Crystal record: Mn2PtPd (P4/mmm)

Mn2PtPd was built from Fe2CoPd (P4/mmm; itself made from CoFe by substitution) by replacing Fe by Mn, then replacing Co by Pt.

We optimised the atoms and lattice with plane-wave PBE in VASP, keeping the symmetry. We then ran r2SCAN (VASP) and LDA (Quantum ESPRESSO) on the result. For comparison we relaxed it with the machine-learned potential PET-OMat-S.

Computing times, on virtual CPUs of a shared server
Method | k-points | One run
PBE (VASP) | 12×12×6 | not given
LDA (Quantum ESPRESSO) | 12×12×6 | 90 s on 4 CPUs
r2SCAN (VASP) | 12×12×6 | not given
PET-OMat-S | n/a | under 1 s on 1 CPU
One run is the wall time to compute the 4-atom cell from scratch, at fixed geometry with those k-points, plus any analysis of its bands, orbitals and charges, which differs between methods.

The density of states is a broadened average over interpolated bands, and can be 20% or more from the value at the Fermi level itself. The formation energy's elemental references include antiferromagnetic fcc Mn. The Fermi velocity is from interpolated bands, which at times puts it 10 to 20% too low. Bulk Mn2PtPd was computed with parallel spins. At its relaxed geometry under PBE, the lower of two antiparallel starts ends about 45 meV per magnetic atom lower, so the moment, gap and stability given are not the ground state's.

Tetragonal, P4/mmm (No. 123), with a = 3.129 Å, c = 6.217 Å
Mn 2g (0, 0, 0.249)
Pt 1c (1/2, 1/2, 0)
Pd 1d (1/2, 1/2, 1/2)

Property | Method and value
Formation energy (eV/atom) | PBE gives −0.266, PET-OMat-S gives −0.289
Spin moment per atom (μB) | PBE gives 2.24, r2SCAN gives 2.29, LDA gives 2.23
Volume per atom (Å³) | PBE gives 15.22, PET-OMat-S gives 15.18
Density of states at E_F (states/eV per atom) | PBE gives 0.53, r2SCAN gives 0.45, LDA gives 0.58
Mean Fermi velocity (10⁵ m/s) | PBE gives 5.9, r2SCAN gives 6.9, LDA gives 5.4

It has no band gap in PBE. In GPAW, PBE gives a formation energy of −0.222 eV/atom.

At 0 K, PET-OMat-S finds it unstable against strain.